Relaxed structures: Al4As3Sb

In Al4As3Sb, one Al atom in 24 (site 3 of 6) was replaced by Ga, Cd or In. All runs used one cell of 48 atoms, in which the atoms and the lattice relaxed.

Al4As3Sb (Cm), relaxed in r2SCAN:
{"group": "Cm", "cell": {"a": 13.467, "b": 8.186, "c": 9.775, "beta": 133.49}, "sites": [["Al", "2a", 0.3357, 0.5, 0.6687], ["Al", "2a", 0.3451, 0, 0.6813], ["Al", "2a", 0.4038, 0.5, 0.3176], ["Al", "2a", 0.427, 0, 0.3332], ["Al", "4b", 0.0758, 0.2578, 0.1595], ["Al", "4b", 0.1667, 0.2607, 0.8404], ["As", "2a", 0.1504, 0.5, 0.6696], ["As", "2a", 0.2241, 0.5, 0.3307], ["As", "4b", 0.3944, 0.2515, 0.1642], ["As", "4b", 0.4806, 0.2499, 0.836], ["Sb", "2a", 0.1425, 0, 0.6659], ["Sb", "2a", 0.2323, 0, 0.3328]]}

Al4As3Sb (Cm), relaxed in PBEsol:
{"group": "Cm", "cell": {"a": 13.436, "b": 8.175, "c": 9.758, "beta": 133.46}, "sites": [["Al", "2a", 0.3361, 0.5, 0.6687], ["Al", "2a", 0.345, 0, 0.6814], ["Al", "2a", 0.4034, 0.5, 0.3173], ["Al", "2a", 0.4276, 0, 0.3333], ["Al", "4b", 0.0758, 0.2575, 0.1596], ["Al", "4b", 0.1667, 0.2609, 0.8403], ["As", "2a", 0.1507, 0.5, 0.6695], ["As", "2a", 0.2238, 0.5, 0.3308], ["As", "4b", 0.3943, 0.2517, 0.1642], ["As", "4b", 0.4806, 0.2501, 0.8361], ["Sb", "2a", 0.142, 0, 0.6655], ["Sb", "2a", 0.2327, 0, 0.3331]]}

Al4As3Sb (Cm), relaxed in r2SCAN+D3(BJ):
{"group": "Cm", "cell": {"a": 13.406, "b": 8.147, "c": 9.729, "beta": 133.5}, "sites": [["Al", "2a", 0.0727, 0.5, 0.6667], ["Al", "2a", 0.0965, 0, 0.6826], ["Al", "2a", 0.1549, 0.5, 0.3186], ["Al", "2a", 0.1641, 0, 0.3313], ["Al", "4b", 0.3334, 0.2392, 0.1596], ["Al", "4b", 0.4243, 0.2423, 0.8405], ["As", "2a", 0.276, 0, 0.6692], ["As", "2a", 0.3494, 0, 0.3304], ["As", "4b", 0.0194, 0.25, 0.164], ["As", "4b", 0.1056, 0.2484, 0.8357], ["Sb", "2a", 0.2674, 0.5, 0.6671], ["Sb", "2a", 0.3577, 0.5, 0.3343]]}

Ga substituting for Al (site 3 of 6) in Al4As3Sb (Cm), 1 in 24, relaxed in r2SCAN:
48
Lattice="-6.7313 0 7.0883 6.7372 0 7.0938 -6.7342 12.2779 -0.0028" pbc="T T T"
As -2.527 6.151 1.163
As -5.942 8.186 2.342
Al -3.434 8.185 2.25
Sb 0.89 0 2.363
Al -3.225 4.093 2.361
Sb -2.564 0 4.72
As 4.244 0 4.746
As -2.48 4.093 4.746
Al 0.022 4.093 4.742
Al -6.713 8.185 4.739
Sb -2.564 8.185 4.72
Al 0.061 0 4.833
Al -6.674 4.091 4.826
Al 0.061 8.187 4.829
As -5.887 2.05 5.928
As 0.846 2.045 5.931
As -5.888 6.137 5.926
As 0.846 6.141 5.929
As -5.888 10.233 5.928
Al 3.323 1.961 5.962
Al -3.41 2.133 5.957
Al -3.411 6.051 5.958
Al -10.145 10.145 5.954
Al -3.411 10.317 5.959
Al -0.051 1.984 8.225
Al -6.785 2.108 8.22
Al -6.784 6.075 8.219
Al -0.05 6.203 8.222
Al -0.051 10.17 8.223
Al -6.786 10.294 8.222
As 4.21 2.033 8.258
As -2.525 2.06 8.254
As -2.524 6.127 8.254
As -9.259 10.218 8.251
As -2.524 10.244 8.255
Al 3.304 0 9.346
Al -3.431 4.093 9.341
Al -3.222 0 9.448
As 0.796 0 9.435
As -5.939 4.092 9.433
Sb -5.841 8.184 9.448
Sb 0.893 4.094 9.451
Al -3.222 8.185 9.452
Ga 0.017 0 11.835
Sb -2.561 4.093 11.811
As -2.477 8.185 11.837
Al -3.408 6.227 13.049
As -5.884 10.228 13.019

Ga substituting for Al (site 3 of 6) in Al4As3Sb (Cm), 1 in 24, relaxed in PBEsol:
48
Lattice="-6.7156 0 7.0791 6.7215 0 7.0847 -6.7186 12.2614 -0.0028" pbc="T T T"
As -2.523 6.144 1.162
Al -3.43 8.174 2.245
As -5.933 8.175 2.339
Sb 0.892 0 2.362
Al -3.21 4.087 2.359
Sb -2.561 0 4.712
As 4.239 0 4.739
As -2.471 4.087 4.74
Al 0.027 4.087 4.736
Al -6.692 8.174 4.733
Sb -2.562 8.174 4.711
Al 0.06 0 4.828
Al -6.66 4.085 4.821
Al 0.059 8.177 4.824
As -5.875 2.042 5.919
As 0.844 2.044 5.924
Al -3.402 2.131 5.947
Al -3.403 6.041 5.949
As -5.875 6.129 5.918
As 0.844 6.132 5.921
Al -10.121 10.13 5.944
As -5.875 10.218 5.922
Al 3.316 1.956 5.953
Al -3.402 10.305 5.95
Al -0.051 1.983 8.216
As 4.199 2.029 8.247
Al -6.769 2.102 8.209
As -2.52 2.059 8.243
Al -6.769 6.069 8.209
As -2.52 6.117 8.243
Al -0.05 6.192 8.212
As -9.239 10.203 8.24
As -2.52 10.232 8.244
Al -0.05 10.159 8.212
Al -6.769 10.278 8.213
Al 3.291 0 9.332
Al -3.427 4.087 9.327
Al -3.207 0 9.436
As 0.788 0 9.428
As -5.93 4.086 9.421
Sb 0.895 4.088 9.441
Sb -5.824 8.173 9.438
Al -3.208 8.174 9.441
Ga 0.019 0 11.82
Sb -2.559 4.088 11.793
As -2.468 8.174 11.822
Al -3.4 6.22 13.031
As -5.872 10.22 13.001

Ga substituting for Al (site 3 of 6) in Al4As3Sb (Cm), 1 in 24, relaxed in r2SCAN+D3(BJ):
48
Lattice="-6.7005 0 7.0546 6.7066 0 7.0604 -6.7035 12.2193 -0.0029" pbc="T T T"
As -2.516 6.122 1.158
Al -3.421 8.146 2.238
As -5.916 8.147 2.331
Sb 0.888 0 2.352
Al -3.207 4.073 2.351
Sb -2.553 0 4.697
As 4.228 0 4.724
As -2.466 4.073 4.724
Al 0.023 4.073 4.72
Al -6.68 8.146 4.717
Sb -2.553 8.146 4.696
Al 0.06 0 4.811
Al -6.644 4.072 4.804
Al 0.06 8.148 4.807
As -5.86 2.038 5.9
As 0.842 2.037 5.903
Al 3.308 1.95 5.933
Al -3.395 2.124 5.928
Al -3.396 6.021 5.929
As -5.861 6.108 5.898
As 0.843 6.111 5.9
Al -10.099 10.095 5.925
As -5.861 10.183 5.9
Al -3.396 10.269 5.93
Al -0.052 1.975 8.186
As 4.191 2.023 8.219
Al -6.755 2.097 8.181
As -2.513 2.051 8.215
Al -6.754 6.046 8.18
As -2.513 6.097 8.215
Al -0.05 6.173 8.183
Al -0.051 10.123 8.184
As -9.217 10.169 8.212
Al -6.755 10.244 8.183
As -2.513 10.196 8.216
Al 3.286 0 9.3
Al -3.418 4.073 9.296
Al -3.204 0 9.404
As 0.791 0 9.392
As -5.913 4.072 9.389
Sb 0.891 4.074 9.407
Sb -5.812 8.145 9.404
Al -3.204 8.146 9.408
Ga 0.018 0 11.779
Sb -2.55 4.074 11.754
As -2.463 8.146 11.781
Al -3.393 6.198 12.987
As -5.857 10.181 12.957

Cd substituting for Al (site 3 of 6) in Al4As3Sb (Cm), 1 in 24, relaxed in r2SCAN:
48
Lattice="-6.7417 0 7.0938 6.7598 0 7.1109 -6.7507 12.3261 -0.0086" pbc="T T T"
As -2.526 6.176 1.164
Sb 0.842 0 2.33
Al -3.426 8.218 2.256
Al -3.237 4.111 2.36
As -5.938 8.194 2.362
Sb -2.597 0 4.726
As -2.477 4.124 4.745
Al 0.019 4.122 4.744
Al -6.732 8.204 4.735
Sb -2.548 8.229 4.735
Al 0.042 0 4.835
As 4.13 0 4.769
Al -6.662 4.139 4.865
Al 0.089 8.187 4.873
As 0.818 2.075 5.908
As 0.863 6.13 5.949
As -5.888 6.196 5.94
As -5.932 10.251 5.899
Al 3.292 1.961 5.965
As -5.845 2.166 5.988
Al -3.404 2.175 5.983
Al -3.409 6.085 5.962
Al -10.154 10.151 5.974
Al -3.459 10.365 5.956
Al -0.036 1.98 8.215
Al -6.786 2.169 8.229
Al -6.784 6.107 8.235
Al -0.034 6.219 8.244
Al -0.035 10.157 8.237
Al -6.787 10.346 8.206
As -2.514 2.055 8.284
As 4.237 2.062 8.259
As -2.517 6.15 8.266
As -9.265 10.271 8.276
As -2.514 10.264 8.25
As 0.866 0 9.308
Al 3.336 0 9.319
Al -3.417 4.108 9.359
Al -3.271 0 9.482
As -5.929 4.133 9.464
Sb 0.894 4.095 9.477
Sb -5.857 8.231 9.468
Al -3.228 8.215 9.462
Cd 0.034 0 11.845
Sb -2.539 4.097 11.837
As -2.467 8.202 11.847
Al -3.4 6.241 13.064
As -5.836 10.16 13.091

Cd substituting for Al (site 3 of 6) in Al4As3Sb (Cm), 1 in 24, relaxed in PBEsol:
48
Lattice="-6.722 0 7.0795 6.7441 0 7.1004 -6.7331 12.306 -0.0104" pbc="T T T"
As -2.52 6.166 1.16
Al -3.417 8.205 2.249
Sb 0.837 0 2.326
Al -3.225 4.104 2.355
As -5.923 8.181 2.355
Sb -2.59 0 4.716
As -2.467 4.117 4.734
Al 0.024 4.116 4.734
Al -6.709 8.19 4.724
Sb -2.542 8.217 4.724
Al 0.045 0 4.829
As 4.135 0 4.761
Al -6.644 4.13 4.857
Al 0.089 8.176 4.868
As 0.817 2.074 5.9
Al -3.396 6.074 5.949
As 0.862 6.119 5.939
As -5.871 6.187 5.929
As -5.917 10.232 5.889
Al -3.449 10.35 5.946
Al 3.284 1.956 5.956
As -5.833 2.143 5.966
Al -3.391 2.171 5.971
Al -10.124 10.135 5.96
Al -0.034 1.976 8.204
As 4.227 2.058 8.245
Al -6.765 2.165 8.211
Al -6.764 6.098 8.22
Al -0.031 6.208 8.231
Al -0.032 10.141 8.221
As -2.506 10.248 8.234
Al -6.767 10.33 8.194
As -2.507 2.05 8.27
As -2.509 6.14 8.25
As -9.24 10.256 8.259
As 0.861 0 9.31
Al 3.331 0 9.305
Al -3.406 4.101 9.339
As -5.912 4.125 9.445
Al -3.214 8.202 9.445
Al -3.261 0 9.467
Sb 0.893 4.088 9.463
Sb -5.84 8.218 9.452
Cd 0.036 0 11.822
Sb -2.531 4.089 11.814
As -2.456 8.189 11.824
Al -3.385 6.232 13.039
As -5.822 10.163 13.056

Cd substituting for Al (site 3 of 6) in Al4As3Sb (Cm), 1 in 24, relaxed in r2SCAN+D3(BJ):
48
Lattice="-6.7107 0 7.0599 6.7288 0 7.0769 -6.7197 12.2669 -0.0085" pbc="T T T"
As -2.515 6.146 1.158
Al -3.413 8.179 2.244
Sb 0.839 0 2.319
Al -3.22 4.091 2.349
As -5.911 8.154 2.351
Sb -2.585 0 4.703
As 4.112 0 4.746
As -2.464 4.105 4.722
Al 0.02 4.103 4.721
Al -6.7 8.164 4.712
Sb -2.536 8.189 4.711
Al 0.043 0 4.813
Al -6.632 4.119 4.842
Al 0.088 8.148 4.851
Al 3.276 1.952 5.938
As 0.814 2.067 5.88
Al -3.393 6.055 5.933
As 0.859 6.099 5.921
As -5.861 6.168 5.912
Al -10.107 10.102 5.945
As -5.905 10.2 5.871
Al -3.443 10.315 5.929
As -5.818 2.153 5.959
Al -3.387 2.165 5.954
As -2.503 2.046 8.245
Al -0.037 1.971 8.176
As 4.217 2.052 8.22
Al -6.756 2.158 8.19
Al -6.754 6.078 8.196
As -2.506 6.121 8.227
Al -0.034 6.189 8.205
Al -0.036 10.109 8.198
As -9.223 10.221 8.237
As -2.502 10.215 8.211
Al -6.757 10.296 8.167
As 0.862 0 9.265
Al 3.32 0 9.274
Al -3.404 4.088 9.312
Al -3.254 0 9.437
As -5.902 4.113 9.42
Sb 0.891 4.075 9.432
Sb -5.829 8.191 9.424
Al -3.211 8.176 9.417
Cd 0.034 0 11.788
Sb -2.527 4.078 11.779
As -2.455 8.162 11.79
Al -3.384 6.212 13.001
As -5.809 10.114 13.027

In substituting for Al (site 3 of 6) in Al4As3Sb (Cm), 1 in 24, relaxed in r2SCAN:
48
Lattice="-6.7492 0 7.1087 6.7558 0 7.1149 -6.7525 12.3157 -0.0031" pbc="T T T"
As -2.53 6.171 1.166
Sb 0.857 0 2.347
Al -3.437 8.206 2.262
Al -3.236 4.109 2.368
As -5.949 8.19 2.366
Sb -2.593 0 4.736
Al -6.733 8.2 4.75
Sb -2.562 8.213 4.736
Al 0.047 0 4.834
As 4.124 0 4.762
Al -6.685 4.146 4.847
As -2.48 4.119 4.755
Al 0.02 4.116 4.753
Al 0.068 8.169 4.85
As 0.822 2.064 5.924
As -5.93 10.252 5.921
Al 3.297 1.984 5.983
As -5.854 2.173 6.008
Al -3.388 2.162 5.986
Al -3.416 6.077 5.976
As 0.856 6.136 5.957
As -5.896 6.179 5.954
Al -10.141 10.154 5.983
Al -3.456 10.332 5.98
Al -0.051 2.004 8.221
Al -6.799 6.101 8.248
Al -6.803 10.311 8.218
As -2.525 2.065 8.293
As 4.226 2.054 8.272
Al -6.804 2.151 8.265
As -2.527 6.145 8.278
Al -0.046 6.215 8.251
Al -0.051 10.165 8.268
As -9.277 10.25 8.29
As -2.527 10.262 8.269
As 0.847 0 9.329
Al 3.345 0 9.35
Al -3.433 4.11 9.374
Al -3.27 0 9.464
As -5.946 4.125 9.477
Sb 0.896 4.1 9.484
Sb -5.857 8.215 9.481
Al -3.233 8.207 9.48
Sb -2.559 4.103 11.848
In 0.028 0 11.868
As -2.477 8.197 11.867
Al -3.412 6.239 13.087
As -5.851 10.143 13.12

In substituting for Al (site 3 of 6) in Al4As3Sb (Cm), 1 in 24, relaxed in PBEsol:
48
Lattice="-6.7333 0 7.0988 6.7398 0 7.105 -6.7365 12.2982 -0.0031" pbc="T T T"
As -2.525 6.163 1.164
Sb 0.856 0 2.345
Al -3.432 8.194 2.257
Al -3.223 4.104 2.365
As -5.939 8.179 2.363
Sb -2.588 0 4.727
As -2.471 4.113 4.747
Al 0.024 4.111 4.746
Al -6.712 8.187 4.743
Sb -2.56 8.202 4.727
Al 0.047 0 4.829
As 4.117 0 4.754
Al -6.671 4.14 4.84
Al 0.065 8.158 4.843
As 0.819 2.062 5.917
As -5.882 6.171 5.947
As -5.918 10.236 5.914
Al 3.289 1.98 5.975
As -5.841 2.165 5.998
Al -3.377 2.159 5.977
Al -3.406 6.066 5.966
As 0.855 6.127 5.95
Al -10.113 10.139 5.974
Al -3.448 10.318 5.972
Al -0.051 2.004 8.212
Al -6.783 6.094 8.237
Al -0.046 6.204 8.241
Al -6.787 10.294 8.209
Al -6.788 2.146 8.253
As -2.521 2.063 8.283
As 4.214 2.05 8.261
As -2.522 6.135 8.266
As -9.257 10.235 8.279
As -2.523 10.248 8.258
Al -0.052 10.152 8.256
As 0.841 0 9.321
Al 3.336 0 9.337
Al -3.429 4.104 9.359
Al -3.259 0 9.45
As -5.936 4.12 9.465
Sb 0.896 4.095 9.473
Sb -5.84 8.203 9.47
Al -3.219 8.195 9.467
Sb -2.557 4.097 11.829
As -2.468 8.185 11.849
In 0.029 0 11.852
Al -3.403 6.232 13.068
As -5.838 10.134 13.1

In substituting for Al (site 3 of 6) in Al4As3Sb (Cm), 1 in 24, relaxed in r2SCAN+D3(BJ):
48
Lattice="-6.7183 0 7.0749 6.7253 0 7.0815 -6.7218 12.2571 -0.0033" pbc="T T T"
As -2.519 6.142 1.161
Al -3.424 8.167 2.25
Sb 0.855 0 2.336
Al -3.218 4.09 2.357
As -5.923 8.151 2.355
Sb -2.582 0 4.712
As 4.106 0 4.74
As -2.467 4.1 4.732
Al 0.021 4.097 4.73
Al -6.701 8.16 4.727
Sb -2.551 8.174 4.712
Al 0.046 0 4.812
Al -6.655 4.127 4.824
Al 0.067 8.13 4.827
As 0.818 2.055 5.896
Al -3.4 6.047 5.947
As 0.853 6.106 5.93
As -5.869 6.151 5.926
As -5.904 10.202 5.893
Al 3.281 1.974 5.955
As -5.827 2.162 5.98
Al -3.372 2.152 5.958
Al -10.094 10.105 5.954
Al -3.441 10.283 5.952
Al -0.051 1.996 8.183
As 4.206 2.044 8.234
Al -6.774 2.14 8.226
Al -6.768 6.072 8.209
As -2.515 6.115 8.239
Al -0.047 6.185 8.212
Al -0.052 10.117 8.229
As -2.515 10.213 8.23
Al -6.773 10.261 8.179
As -2.513 2.056 8.254
As -9.235 10.201 8.251
As 0.843 0 9.285
Al 3.329 0 9.305
Al -3.42 4.091 9.328
Al -3.253 0 9.419
As -5.92 4.106 9.433
Sb 0.894 4.081 9.44
Sb -5.828 8.176 9.436
Al -3.215 8.167 9.435
In 0.029 0 11.813
Sb -2.548 4.083 11.791
As -2.463 8.158 11.81
Al -3.397 6.211 13.025
As -5.823 10.095 13.058
